Orthorhombic AgCu5 from first principles

The starting structure is a calculated one from the Alexandria database (agm003204272).

How was it computed?
r2SCAN: meta-GGA DFT (our DFT code), gave the structure
PBEsol: plane-wave DFT (our DFT code), relaxed for itself
MACE-MPA-0: machine-learned potential, relaxed for itself
HISS: hybrid DFT (our DFT code), at the r2SCAN geometry

Computing times, on virtual CPUs of a shared AMD EPYC server
Method | k-points | One run
r2SCAN (our DFT code) | 15×9×15 | 2.9 min on 4 CPUs
r2SCAN (VASP) | 15×9×15 | not given
PBEsol (our DFT code) | 15×9×15 | 1.8 min on 2 CPUs
r2SCAN+D3(BJ) (our DFT code) | 15×9×15 | 3.2 min on 1 CPU
HSE06 (our DFT code) | 14×9×14 | 2.1 min on 16 CPUs
HISS (our DFT code) | 14×9×14 | 87 s on 16 CPUs
MACE-MPA-0 | n/a | under 1 s on 1 CPU
One run is the wall time to compute the 6-atom cell from scratch, at fixed geometry with those k-points, plus any analysis of its bands, orbitals and charges, which differs between methods.

HISS tends to make a metal's bands too wide and its moments too large, so a GGA is often nearer to measurement. HISS is a doubly range-separated hybrid on PBE, with exact exchange only at middle range. The density of states is a broadened average over interpolated bands, and can be 20% or more from the value at the Fermi level itself.

What does the calculation predict?
Formation energy (eV/atom): r2SCAN gives 0.088, PBEsol gives 0.077, MACE-MPA-0 gives 0.072
Volume per atom (Å³): r2SCAN gives 12.51, PBEsol gives 12.31, MACE-MPA-0 gives 13.14
Bulk modulus (GPa): PBEsol gives 155, MACE-MPA-0 gives 120
Density of states at E_F (states/eV per atom): r2SCAN gives 0.30, PBEsol gives 0.31, HISS gives 0.23
Shear modulus (GPa): PBEsol gives 45, MACE-MPA-0 gives 38
Debye temperature from elasticity (K): PBEsol gives 316, MACE-MPA-0 gives 293
Highest phonon at Γ (cm⁻¹): PBEsol gives 242, MACE-MPA-0 gives 218

It has no band gap in r2SCAN. It has none in HSE06 or HISS either.

What is known of its stability?
At 0 K, PBEsol finds no imaginary vibration at the zone centre. In r2SCAN it is unstable against its elements.

Where are the atoms?
The crystal is orthorhombic, Amm2 (No. 38), with a = 4.240 Å, b = 2.618 Å, c = 13.517 Å. Its sites are Cu 2a (0, 0, 0.9981), 2a (0, 0, 0.6784), 2a (0, 0, 0.3389), 2b (1/2, 0, 0.8878), 2b (1/2, 0, 0.2329); Ag 2b (1/2, 0, 0.5614).